Relaxed structures: ZnSc2O4

Biaxial strain was applied to ZnSc2O4 in the (001) plane. Positive strain is tensile. Indices refer to the conventional cell of the ordered crystal (Fd-3m). The atoms and the rest of the lattice relaxed, so that the only stress is the imposed one.

ZnSc2O4 (Fd-3m), -2% biaxial strain in the (001) plane, relaxed in PBEsol:
{"group": "I4_1/amd", "origin": 2, "cell": {"a": 6.024, "c": 8.868}, "sites": [["O", "16h", 0, 0.0125, 0.7627], ["Sc", "8c", 0, 0, 0], ["Zn", "4b", 0, 0.25, 0.375]]}

ZnSc2O4 (Fd-3m), -1% biaxial strain in the (001) plane, relaxed in PBEsol:
{"group": "I4_1/amd", "origin": 2, "cell": {"a": 6.086, "c": 8.781}, "sites": [["O", "16h", 0, 0.0151, 0.7607], ["Sc", "8c", 0, 0, 0], ["Zn", "4b", 0, 0.25, 0.375]]}

ZnSc2O4 (Fd-3m), +1% biaxial strain in the (001) plane, relaxed in PBEsol:
{"group": "I4_1/amd", "origin": 2, "cell": {"a": 6.209, "c": 8.605}, "sites": [["O", "16h", 0, 0.02, 0.7569], ["Sc", "8c", 0, 0, 0], ["Zn", "4b", 0, 0.25, 0.375]]}

ZnSc2O4 (Fd-3m), +2% biaxial strain in the (001) plane, relaxed in PBEsol:
{"group": "I4_1/amd", "origin": 2, "cell": {"a": 6.27, "c": 8.517}, "sites": [["O", "16h", 0, 0.0223, 0.755], ["Sc", "8c", 0, 0, 0], ["Zn", "4b", 0, 0.25, 0.375]]}

ZnSc2O4 (Fd-3m), +2% biaxial strain in the (001) plane, other dimensions held, relaxed in PBEsol:
{"group": "I4_1/amd", "origin": 2, "cell": {"a": 6.27, "c": 8.693}, "sites": [["O", "16h", 0, 0.0209, 0.7576], ["Sc", "8c", 0, 0, 0], ["Zn", "4b", 0, 0.25, 0.375]]}
